Computed properties of Nb4TiSe8Te2 (P3m1)

This crystal was built from Hf4ZrSe8Te2 (P3m1; itself made from HfSe2 by substitution) by replacing Zr by Ti, then replacing Hf by Nb.

How was it computed?
The geometry is from r2SCAN+rVV10 (VASP, 450 eV cutoff) under symmetry constraints. Values from rev-vdW-DF2 (VASP) follow a separate relaxation.

Computing times, on virtual CPUs of a shared Intel Xeon server
Method | k-points | One run
r2SCAN+rVV10 (VASP) | 11×11×1 | 4 min on 16 CPUs
rev-vdW-DF2 (VASP) | 11×11×1 | 4.3 min on 16 CPUs
v2-sregTM (VASP) | 11×11×1 | 7 min on 2 CPUs
LAK (VASP) | 11×11×1 | 47 min on 2 CPUs
HSE06 (VASP) | 6×6×1 | 26 min on 16 CPUs
One run is the wall time to compute the 15-atom cell from scratch, at fixed geometry with those k-points, plus any analysis of its bands, orbitals and charges, which differs between methods.

The density of states is a broadened average over interpolated bands, and can be 20% or more from the value at the Fermi level itself.

What does the calculation predict?
Method | Formation energy (eV/atom) | Volume per atom (Å³) | Density of states within 0.4 eV of E_F (states/eV per atom)
r2SCAN+rVV10 | −0.934 | 23.09 | 0.52
rev-vdW-DF2 | −0.819 | 22.51 | 0.55

It has no band gap in r2SCAN+rVV10.

Where are the atoms?
The crystal is trigonal (P3m1). Its primitive cell in POSCAR format:
Nb4TiSe8Te2
1.0
3.5415 0 0
-1.7708 3.0671 0
0 0 31.8922
Se Ti Te Nb
8 1 2 4
Direct
0.6667 0.3333 0.1439
0.3333 0.6667 0.0511
0.6667 0.3333 0.3541
0.6667 0.3333 0.5427
0.3333 0.6667 0.4498
0.6667 0.3333 0.7537
0.6667 0.3333 0.9492
0.3333 0.6667 0.8556
0 0 0.4019
0.3333 0.6667 0.2538
0.3333 0.6667 0.6526
0 0 0.0002
0 0 0.194
0 0 0.5927
0 0 0.8047